Relaxed structures: ZrIrCo

Biaxial strain was applied to ZrIrCo in the (010) plane. Positive strain is tensile. Indices refer to the conventional cell of the ordered crystal (Imma). On the cubic axes of the simpler crystal in which Co and Ir aren't told apart, (010) is of the type {110}. The atoms and the rest of the lattice relaxed, so that the only stress is the imposed one.

ZrIrCo (Imma), relaxed in PBEsol (VASP):
{"group": "Imma", "cell": {"a": 4.888, "b": 5.191, "c": 7.013}, "sites": [["Co", "4d", 0.25, 0.25, 0.75], ["Ir", "4a", 0, 0, 0], ["Zr", "4e", 0, 0.25, 0.3796]]}

ZrIrCo (Imma), -0.5% biaxial strain in the (010) plane, relaxed in r2SCAN (VASP):
{"group": "Imma", "cell": {"a": 4.887, "b": 5.252, "c": 7.016}, "sites": [["Co", "4d", 0.25, 0.25, 0.75], ["Ir", "4a", 0, 0, 0], ["Zr", "4e", 0, 0.25, 0.381]]}

ZrIrCo (Imma), -0.5% biaxial strain in the (010) plane, relaxed in PBEsol (VASP):
{"group": "Imma", "cell": {"a": 4.864, "b": 5.209, "c": 6.978}, "sites": [["Co", "4d", 0.25, 0.25, 0.75], ["Ir", "4a", 0, 0, 0], ["Zr", "4e", 0, 0.25, 0.3801]]}

ZrIrCo (Imma), -1% biaxial strain in the (010) plane, relaxed in r2SCAN (VASP):
{"group": "Imma", "cell": {"a": 4.862, "b": 5.271, "c": 6.981}, "sites": [["Co", "4d", 0.25, 0.25, 0.75], ["Ir", "4a", 0, 0, 0], ["Zr", "4e", 0, 0.25, 0.3816]]}

ZrIrCo (Imma), -1% biaxial strain in the (010) plane, relaxed in PBEsol (VASP):
{"group": "Imma", "cell": {"a": 4.839, "b": 5.228, "c": 6.942}, "sites": [["Co", "4d", 0.25, 0.25, 0.75], ["Ir", "4a", 0, 0, 0], ["Zr", "4e", 0, 0.25, 0.3805]]}

ZrIrCo (Imma), -1.5% biaxial strain in the (010) plane, relaxed in r2SCAN (VASP):
{"group": "Imma", "cell": {"a": 4.837, "b": 5.292, "c": 6.946}, "sites": [["Co", "4d", 0.25, 0.25, 0.75], ["Ir", "4a", 0, 0, 0], ["Zr", "4e", 0, 0.25, 0.3821]]}

ZrIrCo (Imma), -1.5% biaxial strain in the (010) plane, relaxed in PBEsol (VASP):
{"group": "Imma", "cell": {"a": 4.815, "b": 5.248, "c": 6.907}, "sites": [["Co", "4d", 0.25, 0.25, 0.75], ["Ir", "4a", 0, 0, 0], ["Zr", "4e", 0, 0.25, 0.381]]}

ZrIrCo (Imma), -1.5% biaxial strain in the (010) plane, other dimensions held, relaxed in r2SCAN (VASP):
{"group": "Imma", "cell": {"a": 4.837, "b": 5.233, "c": 6.946}, "sites": [["Co", "4d", 0.25, 0.25, 0.75], ["Ir", "4a", 0, 0, 0], ["Zr", "4e", 0, 0.25, 0.3812]]}

ZrIrCo (Imma), -1.5% biaxial strain in the (010) plane, other dimensions held, relaxed in PBEsol (VASP):
{"group": "Imma", "cell": {"a": 4.815, "b": 5.191, "c": 6.907}, "sites": [["Co", "4d", 0.25, 0.25, 0.75], ["Ir", "4a", 0, 0, 0], ["Zr", "4e", 0, 0.25, 0.3803]]}
